Relaxed structures: Fe2AsCl

In a sheet of Fe2AsCl, every As atom was replaced by P, Sb or Bi. Each began in the structure of Fe2AsCl, and the atoms and the in-plane lattice relaxed within its symmetry.

A sheet of Fe2PCl, spin-polarized, relaxed in PBEsol (VASP):
4
Lattice="3.4127 0 0 0 3.4127 0 0 0 16.3619" pbc="T T F"
Cl 1.706 1.706 6.561
Fe 1.706 0 8.222
Fe 0 1.706 8.222
P 0 0 9.71

A sheet of Fe2SbCl, spin-polarized, relaxed in PBEsol (VASP):
4
Lattice="3.4129 0 0 0 3.4129 0 0 0 16.5059" pbc="T T F"
Cl 1.706 1.706 6.49
Fe 1.706 0 8.176
Fe 0 1.706 8.176
Sb 0 0 10.159

A sheet of Fe2BiCl, spin-polarized, relaxed in PBEsol (VASP):
4
Lattice="3.4336 0 0 0 3.4336 0 0 0 16.5463" pbc="T T F"
Cl 1.717 1.717 6.479
Fe 1.717 0 8.165
Fe 0 1.717 8.165
Bi 0 0 10.274

A sheet of Fe2PCl, held on the lattice of Fe2AsCl, spin-polarized, relaxed in PBEsol (VASP):
4
Lattice="3.394 0 0 0 3.394 0 0 0 16.3959" pbc="T T F"
Cl 1.697 1.697 6.571
Fe 1.697 0 8.24
Fe 0 1.697 8.24
P 0 0 9.743
